Relaxed structures: MgSiN2

Biaxial strain was applied to MgSiN2 in the (001) plane. Positive strain is tensile. The atoms and the rest of the lattice relaxed, so that the only stress is the imposed one.

MgSiN2 (Pna21), -0.8% biaxial strain in the (001) plane, relaxed in PBE (VASP):
{"group": "Pna2_1", "cell": {"a": 5.266, "b": 6.443, "c": 5.05}, "sites": [["Mg", "4a", 0.0846, 0.6229, 0.9907], ["N", "4a", 0.0487, 0.0959, 0.3456], ["N", "4a", 0.1085, 0.6548, 0.4094], ["Si", "4a", 0.0704, 0.1253, 0.0003]]}

MgSiN2 (Pna21), +0.8% biaxial strain in the (001) plane, relaxed in PBE (VASP):
{"group": "Pna2_1", "cell": {"a": 5.351, "b": 6.547, "c": 5.005}, "sites": [["Mg", "4a", 0.0852, 0.6227, 0.9866], ["N", "4a", 0.048, 0.095, 0.3481], ["N", "4a", 0.1104, 0.6561, 0.4115], ["Si", "4a", 0.0695, 0.1256, 0.9998]]}

MgSiN2 (Pna21), +1.6% biaxial strain in the (001) plane, relaxed in PBE (VASP):
{"group": "Pna2_1", "cell": {"a": 5.394, "b": 6.599, "c": 4.982}, "sites": [["Mg", "4a", 0.0857, 0.6227, 0.9845], ["N", "4a", 0.0476, 0.0946, 0.3494], ["N", "4a", 0.1113, 0.6568, 0.4126], ["Si", "4a", 0.069, 0.1258, 0.9995]]}

MgSiN2 (Pna21), +1.6% biaxial strain in the (001) plane, other dimensions held, relaxed in PBE (VASP):
{"group": "Pna2_1", "cell": {"a": 5.394, "b": 6.599, "c": 5.027}, "sites": [["Mg", "4a", 0.086, 0.6229, 0.9861], ["N", "4a", 0.0475, 0.0943, 0.3477], ["N", "4a", 0.1115, 0.6569, 0.4124], ["Si", "4a", 0.0689, 0.1256, 0.9998]]}
